Relaxed structures: HfWRu2

In HfWRu2, every Ru atom was replaced by Fe, Co or Ni. Each began in the structure of HfWRu2, and the atoms and the lattice relaxed within its symmetry.

HfWFe2 (Pmmm), held on the lattice of HfWRu2, spin-polarized, relaxed in PBEsol (VASP):
{"group": "Pmmm", "cell": {"a": 3.014, "b": 3.359, "c": 6.144}, "sites": [["Fe", "2q", 0, 0, 0.2275], ["Hf", "1h", 0.5, 0.5, 0.5], ["W", "1f", 0.5, 0.5, 0]]}
